Computed properties of Sc4C (Cmce)

Sc4C was derived from Sc4O (Cmce) by replacing O by C.

We optimised the atoms and lattice with plane-wave r2SCAN in VASP, keeping the symmetry. For comparison we relaxed it with PBEsol (VASP), the machine-learned potential SevenNet-0 and TM (VASP).

Computing times, on virtual CPUs of a shared Intel Xeon server
Method | k-points | One run
r2SCAN (VASP) | 6×6×6 | 4.4 min on 4 CPUs
PBEsol (VASP) | 6×6×6 | 3.2 min on 2 CPUs
TM (VASP) | 6×6×6 | 90 s on 16 CPUs
SevenNet-0 | n/a | under 1 s on 1 CPU
One run is the wall time to compute the 10-atom cell from scratch, at fixed geometry with those k-points, plus any analysis of its bands, orbitals and charges, which differs between methods.

The formation energy's elemental references include diamond-cubic C. TM is Tao and Mo's meta-GGA, which comes from an expansion of the density matrix. The density of states is a broadened average over interpolated bands, and can be 20% or more from the value at the Fermi level itself.

The crystal is orthorhombic (Cmce). Its primitive cell in extended XYZ format, in Å:
10
Lattice="0 -5.7753 -3.2798 0 5.7753 -3.2798 5.4717 0 0" pbc="T T T"
C 0 0 0
C 2.736 0 -3.28
Sc 1.368 0.901 -1.64
Sc 4.104 -0.901 -4.92
Sc 4.104 -0.901 -1.64
Sc 1.368 0.901 -4.92
Sc 4.285 -3.864 -3.28
Sc 1.186 3.864 -3.28
Sc 1.55 -1.911 -3.28
Sc 3.922 1.911 -3.28

Property | r2SCAN | PBEsol | SevenNet-0 | TM
Formation energy (eV/atom) | −0.274 | −0.206 | −0.377 | −0.219
Volume per atom (Å³) | 20.73 | 19.83 | 20.64 | 20.23
Bulk modulus (GPa) | n/a | n/a | 63 | n/a
Density of states at E_F (states/eV per atom) | 1.57 | 1.62 | n/a | 1.55

It has no band gap in r2SCAN, and the states at the Fermi level are mainly Sc d.

At 0 K, SevenNet-0 finds no imaginary vibration in a supercell of 80 atoms.